Relaxed structures: TiTaW

Films of TiTaW with (11-20) faces were cut to different thicknesses. Each has the bulk's composition, and bare surfaces. The in-plane lattice was held at the bulk's, and all atoms relaxed.

TiTaW (P3m1), relaxed in r2SCAN+D3(BJ):
{"group": "P3m1", "cell": {"a": 4.509, "c": 2.816}, "sites": [["Ta", "1b", "1/3", "2/3", 0.6109], ["Ti", "1a", 0, 0, 0.0007], ["W", "1c", "2/3", "1/3", 0.3151]]}

The (11-20) surface of TiTaW (P3m1), 4.5 Å film, relaxed in r2SCAN:
6
Lattice="2.8311 0 0 0 7.8477 0 0 0 15.2523" pbc="T T F"
Ta 1.098 1.269 6.539
Ti 2.823 3.954 6.546
W 1.949 6.549 6.7
W 1.949 2.625 8.553
Ti 2.823 0.03 8.706
Ta 1.098 5.193 8.713

The (11-20) surface of TiTaW (P3m1), 4.5 Å film, relaxed in PBEsol:
6
Lattice="2.802 0 0 0 7.7974 0 0 0 15.2523" pbc="T T F"
Ta 1.071 1.258 6.538
Ti 0.006 3.934 6.547
W 1.931 6.504 6.705
W 1.931 2.606 8.547
Ti 0.006 0.035 8.705
Ta 1.071 5.157 8.714

The (11-20) surface of TiTaW (P3m1), 4.5 Å film, relaxed in r2SCAN+D3(BJ):
6
Lattice="2.8163 0 0 0 7.8108 0 0 0 15.2523" pbc="T T F"
Ta 1.091 1.264 6.531
Ti 2.81 3.937 6.54
W 1.938 6.515 6.694
W 1.938 2.61 8.559
Ti 2.81 0.032 8.712
Ta 1.091 5.169 8.722

The (11-20) surface of TiTaW (P3m1), 6.8 Å film, relaxed in r2SCAN:
9
Lattice="2.8311 0 0 0 7.8477 0 0 0 17.5047" pbc="T T F"
Ta 1.151 1.283 6.538
Ti 2.791 3.944 6.531
W 1.932 6.559 6.603
W 1.949 2.596 8.752
Ta 1.074 5.23 8.752
Ti 0.009 7.841 8.752
W 1.932 6.559 10.901
Ta 1.151 1.283 10.967
Ti 2.791 3.944 10.974

The (11-20) surface of TiTaW (P3m1), 6.8 Å film, relaxed in PBEsol:
9
Lattice="2.802 0 0 0 7.7974 0 0 0 17.5047" pbc="T T F"
Ta 1.121 1.278 6.548
Ti 2.78 3.918 6.538
W 1.913 6.513 6.615
W 1.933 2.583 8.752
Ta 1.049 5.193 8.752
Ti 0.016 7.793 8.752
W 1.913 6.513 10.89
Ta 1.121 1.278 10.957
Ti 2.78 3.918 10.967

The (11-20) surface of TiTaW (P3m1), 6.8 Å film, relaxed in r2SCAN+D3(BJ):
9
Lattice="2.8163 0 0 0 7.8108 0 0 0 17.5047" pbc="T T F"
Ta 1.143 1.279 6.531
Ti 2.777 3.927 6.524
W 1.923 6.525 6.598
W 1.939 2.584 8.752
Ta 1.065 5.203 8.752
Ti 0.011 7.806 8.752
W 1.923 6.525 10.907
Ta 1.143 1.279 10.974
Ti 2.777 3.927 10.981

The (11-20) surface of TiTaW (P3m1), 9.0 Å film, relaxed in r2SCAN:
12
Lattice="2.8311 0 0 0 7.8477 0 0 0 19.757" pbc="T T F"
Ta 1.145 1.283 6.542
Ti 2.801 3.943 6.54
W 1.929 6.558 6.635
W 1.948 2.605 8.711
Ti 2.825 7.842 8.744
Ta 1.091 5.237 8.757
Ta 1.091 1.313 11
Ti 2.825 3.918 11.013
W 1.948 6.529 11.046
W 1.929 2.634 13.122
Ti 2.801 0.019 13.217
Ta 1.145 5.207 13.215

The (11-20) surface of TiTaW (P3m1), 9.0 Å film, relaxed in PBEsol:
12
Lattice="2.802 0 0 0 7.7974 0 0 0 19.757" pbc="T T F"
Ta 1.109 1.273 6.56
Ti 2.79 3.922 6.552
W 1.917 6.514 6.658
W 1.93 2.589 8.714
Ta 1.069 5.203 8.767
Ti 0.002 7.79 8.755
Ta 1.069 1.304 10.99
Ti 0.002 3.892 11.002
W 1.93 6.488 11.043
W 1.917 2.615 13.1
Ti 2.79 0.023 13.205
Ta 1.109 5.172 13.197

The (11-20) surface of TiTaW (P3m1), 9.0 Å film, relaxed in r2SCAN+D3(BJ):
12
Lattice="2.8163 0 0 0 7.8108 0 0 0 19.757" pbc="T T F"
Ta 1.135 1.277 6.536
Ti 2.791 3.926 6.536
W 1.92 6.525 6.63
W 1.938 2.592 8.713
Ti 2.811 7.806 8.746
Ta 1.083 5.212 8.76
Ta 1.083 1.307 10.997
Ti 2.811 3.9 11.011
W 1.938 6.498 11.044
W 1.92 2.62 13.127
Ti 2.791 0.02 13.221
Ta 1.135 5.182 13.221

The (11-20) surface of TiTaW (P3m1), 11.3 Å film, relaxed in r2SCAN:
15
Lattice="2.8311 0 0 0 7.8477 0 0 0 22.0094" pbc="T T F"
Ta 1.156 1.284 6.535
Ti 2.799 3.946 6.527
W 1.924 6.558 6.624
Ti 0.002 0.002 8.739
W 1.949 2.603 8.716
Ta 1.086 5.229 8.746
Ta 1.113 1.318 11.005
Ti 2.803 3.908 11.005
W 1.94 6.541 11.005
Ti 0.002 0.002 13.27
W 1.949 2.603 13.293
Ta 1.086 5.229 13.263
W 1.924 6.558 15.386
Ta 1.156 1.284 15.474
Ti 2.799 3.946 15.482

The (11-20) surface of TiTaW (P3m1), 11.3 Å film, relaxed in PBEsol:
15
Lattice="2.802 0 0 0 7.7974 0 0 0 22.0094" pbc="T T F"
Ti 2.788 3.927 6.547
Ta 1.118 1.274 6.56
W 1.913 6.514 6.652
W 1.932 2.587 8.73
Ti 0.008 0.002 8.756
Ta 1.064 5.193 8.764
Ta 1.089 1.311 11.005
Ti 2.787 3.879 11.005
W 1.921 6.497 11.005
Ta 1.064 5.193 13.245
Ti 0.008 0.002 13.254
W 1.932 2.587 13.279
Ta 1.118 1.274 15.449
W 1.913 6.514 15.357
Ti 2.788 3.927 15.462

The (11-20) surface of TiTaW (P3m1), 11.3 Å film, relaxed in r2SCAN+D3(BJ):
15
Lattice="2.8163 0 0 0 7.8108 0 0 0 22.0094" pbc="T T F"
Ta 1.145 1.279 6.535
Ti 2.788 3.93 6.527
W 1.915 6.525 6.624
Ti 0.003 0.002 8.746
W 1.939 2.591 8.721
Ta 1.078 5.204 8.753
Ta 1.104 1.312 11.005
Ti 2.791 3.889 11.005
W 1.93 6.51 11.005
Ti 0.003 0.002 13.264
W 1.939 2.591 13.288
Ta 1.078 5.204 13.256
W 1.915 6.525 15.386
Ta 1.145 1.279 15.475
Ti 2.788 3.93 15.482
